Relaxed structures: TiSn2S4Se2

The amount of Al in TiSn2S4Se2 was varied, by putting it in place of one Sn atom (next to 3 S and 3 Se) in cells of 36 and 18 atoms. In each cell the atoms and the lattice relaxed.

TiSn2S4Se2 (P3m1), relaxed in LDA (CP2K):
{"group": "P3m1", "cell": {"a": 3.595, "c": 17.103}, "sites": [["S", "1b", "1/3", "2/3", 0.9152], ["S", "1c", "2/3", "1/3", 0.0877], ["S", "1c", "2/3", "1/3", 0.4092], ["S", "1c", "2/3", "1/3", 0.7569], ["Se", "1b", "1/3", "2/3", 0.2474], ["Se", "1b", "1/3", "2/3", 0.5753], ["Sn", "1a", 0, 0, 0.0013], ["Sn", "1a", 0, 0, 0.6702], ["Ti", "1a", 0, 0, 0.3367]]}

Al substituting for Sn (next to 3 S and 3 Se) in TiSn2S4Se2 (P3m1), 12.5% Al, spin-polarized, relaxed in r2SCAN+D3(BJ) (VASP):
{"group": "P3m1", "cell": {"a": 7.192, "c": 18.031}, "sites": [["Al", "1a", 0, 0, 0.6738], ["S", "1b", "1/3", "2/3", 0.0831], ["S", "1b", "1/3", "2/3", 0.4088], ["S", "1b", "1/3", "2/3", 0.7519], ["S", "1c", "2/3", "1/3", 0.9186], ["S", "3d", 0.1666, 0.3332, 0.9187], ["S", "3d", 0.3215, 0.1607, 0.7481], ["S", "3d", 0.3331, 0.1665, 0.4085], ["S", "3d", 0.3334, 0.1667, 0.0833], ["Se", "1c", "2/3", "1/3", 0.2521], ["Se", "1c", "2/3", "1/3", 0.5755], ["Se", "3d", 0.1588, 0.3176, 0.5799], ["Se", "3d", 0.1667, 0.3335, 0.252], ["Sn", "1a", 0, 0, 0.0008], ["Sn", "3d", 0.5001, 0.0001, 0.0006], ["Sn", "3d", 0.5002, 0.0004, 0.6702], ["Ti", "1a", 0, 0, 0.3378], ["Ti", "3d", 0.0003, 0.5002, 0.338]]}

Al substituting for Sn (next to 3 S and 3 Se) in TiSn2S4Se2 (P3m1), 12.5% Al, spin-polarized, relaxed in rev-vdW-DF2 (VASP):
{"group": "P3m1", "cell": {"a": 7.219, "c": 17.907}, "sites": [["Al", "1a", 0, 0, 0.6746], ["S", "1b", "1/3", "2/3", 0.0854], ["S", "1b", "1/3", "2/3", 0.4092], ["S", "1b", "1/3", "2/3", 0.7541], ["S", "1c", "2/3", "1/3", 0.9167], ["S", "3d", 0.1665, 0.3331, 0.9169], ["S", "3d", 0.3207, 0.1604, 0.7503], ["S", "3d", 0.3329, 0.1665, 0.4088], ["S", "3d", 0.3334, 0.1667, 0.0856], ["Se", "1c", "2/3", "1/3", 0.2505], ["Se", "1c", "2/3", "1/3", 0.5733], ["Se", "3d", 0.1577, 0.3154, 0.578], ["Se", "3d", 0.1669, 0.3337, 0.2502], ["Sn", "1a", 0, 0, 0.0011], ["Sn", "3d", 0.5001, 0.0002, 0.0008], ["Sn", "3d", 0.5001, 0.0002, 0.6703], ["Ti", "1a", 0, 0, 0.3378], ["Ti", "3d", 0.0003, 0.5002, 0.3382]]}

Al substituting for Sn (next to 3 S and 3 Se) in TiSn2S4Se2 (P3m1), 12.5% Al, spin-polarized, relaxed in LDA (CP2K):
{"group": "P3m1", "cell": {"a": 7.102, "c": 17.337}, "sites": [["Al", "1a", 0, 0, 0.6756], ["S", "1b", "1/3", "2/3", 0.0864], ["S", "1b", "1/3", "2/3", 0.4102], ["S", "1b", "1/3", "2/3", 0.7565], ["S", "1c", "2/3", "1/3", 0.9148], ["S", "3d", 0.1665, 0.3331, 0.9149], ["S", "3d", 0.3214, 0.1607, 0.753], ["S", "3d", 0.3328, 0.1664, 0.4099], ["S", "3d", 0.3334, 0.1667, 0.0866], ["Se", "1c", "2/3", "1/3", 0.2481], ["Se", "1c", "2/3", "1/3", 0.5735], ["Se", "3d", 0.1578, 0.3156, 0.5776], ["Se", "3d", 0.1669, 0.3339, 0.2478], ["Sn", "1a", 0, 0, 0.0006], ["Sn", "3d", 0.5002, 0.0003, 0.0003], ["Sn", "3d", 0.5002, 0.0004, 0.6713], ["Ti", "1a", 0, 0, 0.3371], ["Ti", "3d", 0.0002, 0.5001, 0.3378]]}

Al substituting for Sn (next to 3 S and 3 Se) in TiSn2S4Se2 (P3m1), 25% Al, relaxed in r2SCAN+D3(BJ) (VASP):
18
Lattice="3.102 0 -1.7909 -3.102 0 -1.7909 0 35.6402 0" pbc="T T T"
S 1.034 1.57 -1.791
Se -1.034 4.619 -1.791
S 1.034 7.453 -1.791
Se -1.034 10.472 -1.791
S 1.034 13.295 -1.791
S -1.034 16.184 -1.791
S 1.034 19.163 -1.791
Se -1.034 22.178 -1.791
S 1.034 25.011 -1.791
Se -1.034 28.054 -1.791
S 1.034 31.195 -1.791
S -1.034 34.233 -1.791
Sn 0 0.08 0
Ti 0 6.182 0
Al 0 12.165 0
Sn 0 17.665 0
Ti 0 23.723 0
Sn 0 29.701 0

Al substituting for Sn (next to 3 S and 3 Se) in TiSn2S4Se2 (P3m1), 25% Al, relaxed in rev-vdW-DF2 (VASP):
18
Lattice="3.1123 0 -1.7969 -3.1123 0 -1.7969 0 35.3967 0" pbc="T T T"
S 1.037 1.603 -1.797
Se -1.037 4.547 -1.797
S 1.037 7.402 -1.797
Se -1.037 10.371 -1.797
S 1.037 13.243 -1.797
S -1.037 16.042 -1.797
S 1.037 19.076 -1.797
Se -1.037 21.996 -1.797
S 1.037 24.851 -1.797
Se -1.037 27.821 -1.797
S 1.037 31.022 -1.797
S -1.037 33.968 -1.797
Sn 0 0.086 0
Ti 0 6.136 0
Al 0 12.093 0
Sn 0 17.548 0
Ti 0 23.566 0
Sn 0 29.501 0

Al substituting for Sn (next to 3 S and 3 Se) in TiSn2S4Se2 (P3m1), 25% Al, relaxed in LDA (CP2K):
18
Lattice="3.0732 0 -1.7743 -3.0732 0 -1.7743 0 33.7205 0" pbc="T T T"
S 1.024 1.634 -1.774
Se -1.024 4.362 -1.774
S 1.024 7.166 -1.774
Se -1.024 9.905 -1.774
S 1.024 12.659 -1.774
S -1.024 15.122 -1.774
S 1.024 18.108 -1.774
Se -1.024 20.848 -1.774
S 1.024 23.666 -1.774
Se -1.024 26.489 -1.774
S 1.024 29.624 -1.774
S -1.024 32.375 -1.774
Sn 0 0.141 0
Ti 0 5.908 0
Al 0 11.486 0
Sn 0 16.607 0
Ti 0 22.398 0
Sn 0 28.128 0
